Relaxed structures: Ca3V2O8

In Ca3V2O8, every V atom was replaced by P, Nb or Ta. Each began in the structure of Ca3V2O8, and the atoms and the lattice relaxed within its symmetry.

Ca3V2O8 (C2/m), relaxed in r2SCAN+D3(BJ)-ATM:
{"group": "C2/m", "cell": {"a": 9.712, "b": 5.477, "c": 6.857, "beta": 114.63}, "sites": [["Ca", "2a", 0, 0, 0], ["Ca", "4i", 0.1793, 0, 0.5865], ["O", "4i", 0.182, 0.5, 0.0601], ["O", "4i", 0.2417, 0.5, 0.6947], ["O", "8j", 0.0021, 0.2406, 0.2968], ["V", "4i", 0.1038, 0.5, 0.791]]}

Ca3P2O8 (C2/m), relaxed in r2SCAN (doubtful: two programs disagree under PBEsol):
{"group": "C2/m", "cell": {"a": 9.084, "b": 5.245, "c": 6.911, "beta": 115.97}, "sites": [["Ca", "2a", 0, 0, 0], ["Ca", "4i", 0.2032, 0, 0.6097], ["O", "4i", 0.1767, 0.5, 0.03], ["O", "4i", 0.2273, 0.5, 0.701], ["O", "8j", 0.013, 0.2596, 0.2989], ["P", "4i", 0.0949, 0.5, 0.7847]]}

Ca3P2O8 (started in C2/m), relaxed in PBEsol (doubtful: it relaxed to a cell whose proportions differ from the given one's by over 8%):
{"group": "R-3m", "cell": {"a": 5.233, "c": 18.566}, "sites": [["Ca", "3a", 0, 0, 0], ["Ca", "6c", 0, 0, 0.2031], ["O", "6c", 0, 0, 0.3227], ["O", "18h", 0.0104, 0.5052, 0.2335], ["P", "6c", 0, 0, 0.4052]]}

Ca3P2O8 (C2/m), relaxed in r2SCAN+D3(BJ)-ATM:
{"group": "C2/m", "cell": {"a": 9.05, "b": 5.225, "c": 6.892, "beta": 115.96}, "sites": [["Ca", "2a", 0, 0, 0], ["Ca", "4i", 0.203, 0, 0.6091], ["O", "4i", 0.1768, 0.5, 0.0304], ["O", "4i", 0.2276, 0.5, 0.7007], ["O", "8j", 0.0134, 0.259, 0.2993], ["P", "4i", 0.0949, 0.5, 0.7846]]}

Ca3Nb2O8 (C2/m), unstable to distortion according to a learned potential, relaxed in r2SCAN:
{"group": "C2/m", "cell": {"a": 10.423, "b": 5.917, "c": 6.682, "beta": 113.15}, "sites": [["Ca", "2a", 0, 0, 0], ["Ca", "4i", 0.1574, 0, 0.5611], ["Nb", "4i", 0.1112, 0.5, 0.8067], ["O", "4i", 0.1793, 0.5, 0.1012], ["O", "4i", 0.2443, 0, 0.2909], ["O", "8j", 0.0141, 0.2297, 0.7146]]}

Ca3Nb2O8 (C2/m), unstable to distortion according to a learned potential, relaxed in r2SCAN+D3(BJ)-ATM:
{"group": "C2/m", "cell": {"a": 10.312, "b": 5.918, "c": 6.66, "beta": 113.01}, "sites": [["Ca", "2a", 0, 0, 0], ["Ca", "4i", 0.1586, 0, 0.5618], ["Nb", "4i", 0.1082, 0.5, 0.8069], ["O", "4i", 0.1748, 0.5, 0.1022], ["O", "4i", 0.2447, 0, 0.2884], ["O", "8j", 0.0125, 0.2285, 0.7132]]}

Ca3Ta2O8 (C2/m), unstable to distortion according to a learned potential, relaxed in PBEsol (doubtful: two programs disagree under PBEsol):
{"group": "C2/m", "cell": {"a": 10.365, "b": 5.917, "c": 6.626, "beta": 112.88}, "sites": [["Ca", "2a", 0, 0, 0], ["Ca", "4i", 0.1568, 0, 0.5601], ["O", "4i", 0.178, 0.5, 0.1055], ["O", "4i", 0.2428, 0, 0.2878], ["O", "8j", 0.0137, 0.2286, 0.7141], ["Ta", "4i", 0.1104, 0.5, 0.8076]]}

Ca3Ta2O8 (C2/m), unstable to distortion according to a learned potential, relaxed in r2SCAN+D3(BJ)-ATM:
{"group": "C2/m", "cell": {"a": 10.324, "b": 5.921, "c": 6.664, "beta": 113.04}, "sites": [["Ca", "2a", 0, 0, 0], ["Ca", "4i", 0.1584, 0, 0.5608], ["O", "4i", 0.1766, 0.5, 0.1031], ["O", "4i", 0.2446, 0, 0.2882], ["O", "8j", 0.0121, 0.2292, 0.7132], ["Ta", "4i", 0.1086, 0.5, 0.8068]]}

Ca3Ta2O8 (C2/m), held on the lattice of Ca3V2O8, relaxed in r2SCAN:
{"group": "C2/m", "cell": {"a": 9.822, "b": 5.497, "c": 6.837, "beta": 114.36}, "sites": [["Ca", "2a", 0, 0, 0], ["Ca", "4i", 0.1729, 0, 0.5712], ["O", "4i", 0.1777, 0.5, 0.0914], ["O", "4i", 0.2473, 0, 0.2998], ["O", "8j", 0.0049, 0.2253, 0.3009], ["Ta", "4i", 0.105, 0.5, 0.7995]]}

Ca3Ta2O8 (C2/m), held on the lattice of Ca3V2O8, relaxed in PBEsol:
{"group": "C2/m", "cell": {"a": 9.836, "b": 5.474, "c": 6.777, "beta": 114.11}, "sites": [["Ca", "2a", 0, 0, 0], ["Ca", "4i", 0.1709, 0, 0.5702], ["O", "4i", 0.1752, 0.5, 0.095], ["O", "4i", 0.2452, 0, 0.2982], ["O", "8j", 0.003, 0.2235, 0.3007], ["Ta", "4i", 0.1061, 0.5, 0.801]]}

Ca3Ta2O8 (C2/m), held on the lattice of Ca3V2O8, relaxed in r2SCAN+D3(BJ)-ATM:
{"group": "C2/m", "cell": {"a": 9.71, "b": 5.477, "c": 6.858, "beta": 114.62}, "sites": [["Ca", "2a", 0, 0, 0], ["Ca", "4i", 0.1761, 0, 0.5729], ["O", "4i", 0.1772, 0.5, 0.0899], ["O", "4i", 0.248, 0, 0.2998], ["O", "8j", 0.0082, 0.2251, 0.3032], ["Ta", "4i", 0.103, 0.5, 0.7983]]}
